Tetragonal GdBiV2O8 from first principles

This crystal was derived from ErVO4 (I41/amd) by replacing 50% of the Er by Gd in an ordered pattern, then replacing Er by Bi.

The geometry is from PBE (420 eV cutoff) under symmetry constraints. Single-point runs followed with the hybrid HSE06. Values from the machine-learned potential MACE-MPA-0 follow a separate relaxation.

Computing times, on virtual CPUs of a shared Intel Xeon (Granite Rapids) server
Method | k-points | One run
PBE | 6×6×6 | 2.7 min on 2 CPUs
r2SCAN | 6×6×6 | 4.3 min on 2 CPUs
HSE06 | 4×4×4 | 4.2 min on 4 CPUs
MACE-MPA-0 | n/a | under 1 s on 1 CPU
One run is the wall time to compute the 12-atom cell from scratch, at fixed geometry with those k-points, plus any analysis of its bands, orbitals and charges, which differs between methods.

Spin-orbit coupling is left out of the properties listed below, though the crystal holds Bi. PBE: Without U the 4f levels lie too near the Fermi level. HSE06: An open 4f shell can settle in one of several states, which need not be the lowest. Bulk GdBiV2O8 was computed with parallel spins. At its relaxed geometry under PBE, the lower of two antiparallel starts ends within 15 meV per magnetic atom, so the true order is left open.

The crystal is tetragonal (I-4m2). Its primitive cell in extended XYZ format, in Å:
12
Lattice="0 3.21 -5.1915 0 3.21 5.1915 5.1915 -3.21 0" pbc="T T T"
O 4.263 2.098 0.929
O 3.546 0.522 -1.646
O 1.646 3.732 1.646
O 0.929 2.098 4.263
O 4.263 1.112 4.263
O 3.546 -0.522 1.646
O 1.646 2.688 -1.646
O 0.929 1.112 0.929
V 2.596 1.605 -2.596
V 0 0 0
Gd 0 3.21 0
Bi 2.596 1.605 2.596

At 0 K, MACE-MPA-0 finds no imaginary vibration at the zone centre.

Property | Method and value
Band gap (eV) | PBE gives 2.86, HSE06 gives 4.14
Formation energy (eV/atom) | PBE gives −2.497
Spin moment per atom (μB) | PBE gives 0.58, HSE06 gives 0.58
Volume per atom (Å³) | PBE gives 14.42, MACE-MPA-0 gives 14.60

In PBE the valence edge is mainly O p; the conduction edge is mainly V d and Gd f.

The measured band gap is 2.6 eV (Robinson et al., 2019; on samples of about this composition whose sites are disordered), while HSE06 gives 4.14 eV.